Relaxed structures: LaAlO3

One point defect at a time was put into LaAlO3: O vacancy (site 1 of 2); O vacancy (site 2 of 2); La vacancy. The perfect cell has 40 atoms. Its lattice was held, and the atoms relaxed.

A neutral O vacancy (site 1 of 2) in LaAlO3 (Imma), 40-atom cell, relaxed in PBEsol (VASP):
39
Lattice="-5.3386 0 5.3622 -5.3386 0 -5.3622 5.3386 -7.5385 0" pbc="T T T"
O -4.004 -3.569 -4.022
O -4.004 -0.205 -4.022
O 0.081 -5.652 -2.885
La -2.676 -5.66 -2.68
Al -5.344 -3.766 -2.677
Al 0.001 -3.776 -2.68
La -2.668 -1.878 -2.681
Al -5.34 -0.004 -2.679
O -5.413 -1.885 -2.478
O 1.339 -3.859 -1.351
O -4.004 -7.444 -1.341
O 1.335 -7.444 -1.34
O -1.335 -7.32 -1.341
O -1.335 -3.952 -1.341
O -4.008 -3.859 -1.33
O -7.934 -1.885 -0.203
O -2.632 -1.895 -0.167
Al 2.668 -7.534 0.003
La 0.006 -5.66 -0.001
La -5.33 -5.644 0.003
Al -8.003 -3.766 -0.004
Al -2.67 -3.776 -0.001
La -5.333 -1.89 0.01
La -0.002 -1.878 0
Al -8.006 -0.004 -0.002
O -2.75 -5.652 0.204
O 2.598 -5.649 0.2
O -6.655 -3.674 1.335
O -1.353 -3.674 1.346
O -4.004 -0.172 1.341
O -6.673 -0.093 1.34
O -1.335 -0.093 1.342
O 0.071 -5.649 2.481
Al 0.001 -7.534 2.679
La -2.678 -5.644 2.678
La -2.675 -1.89 2.671
O -5.376 -1.895 2.848
O -1.335 -7.384 4.022
O -1.335 -3.962 4.022

A neutral O vacancy (site 2 of 2) in LaAlO3 (Imma), 40-atom cell, relaxed in PBEsol (VASP):
{"group": "Fmm2", "cell": {"a": 10.677, "b": 15.077, "c": 10.724}, "sites": [["Al", "8c", 0, 0.1248, 0.8752], ["Al", "8c", 0, 0.1248, 0.3742], ["Al", "16e", 0.2499, 0.1246, 0.1249], ["La", "4a", 0, 0, 0.1274], ["La", "4a", 0, 0, 0.6244], ["La", "8b", 0.25, 0.25, 0.3752], ["La", "8c", 0, 0.2493, 0.6242], ["La", "8d", 0.25, 0, 0.3745], ["O", "4a", 0, 0, 0.8966], ["O", "8b", 0.25, 0.25, 0.1446], ["O", "8c", 0, 0.2497, 0.3548], ["O", "8d", 0.249, 0, 0.1052], ["O", "16e", 0.1242, 0.133, 0.4995], ["O", "16e", 0.1249, 0.1144, 0.2505], ["O", "16e", 0.125, 0.115, 0.7497], ["O", "16e", 0.1252, 0.1364, 0.0001]]}

A neutral La vacancy in LaAlO3 (Imma), 40-atom cell, spin-polarized, relaxed in PBEsol (VASP):
{"group": "Fmm2", "cell": {"a": 10.677, "b": 15.077, "c": 10.724}, "sites": [["Al", "8c", 0, 0.123, 0.6218], ["Al", "8c", 0, 0.1231, 0.1283], ["Al", "16e", 0.2466, 0.1229, 0.3749], ["La", "4a", 0, 0, 0.8755], ["La", "8b", 0.25, 0.25, 0.1246], ["La", "8c", 0, 0.2467, 0.375], ["La", "8d", 0.2499, 0, 0.6248], ["O", "4a", 0, 0, 0.1187], ["O", "4a", 0, 0, 0.6385], ["O", "8b", 0.25, 0.25, 0.3793], ["O", "8c", 0, 0.2499, 0.1199], ["O", "8d", 0.2402, 0, 0.8696], ["O", "16e", 0.1237, 0.1286, 0.7513], ["O", "16e", 0.1242, 0.1238, 0.9991], ["O", "16e", 0.1296, 0.1314, 0.2452], ["O", "16e", 0.1306, 0.1269, 0.5056]]}
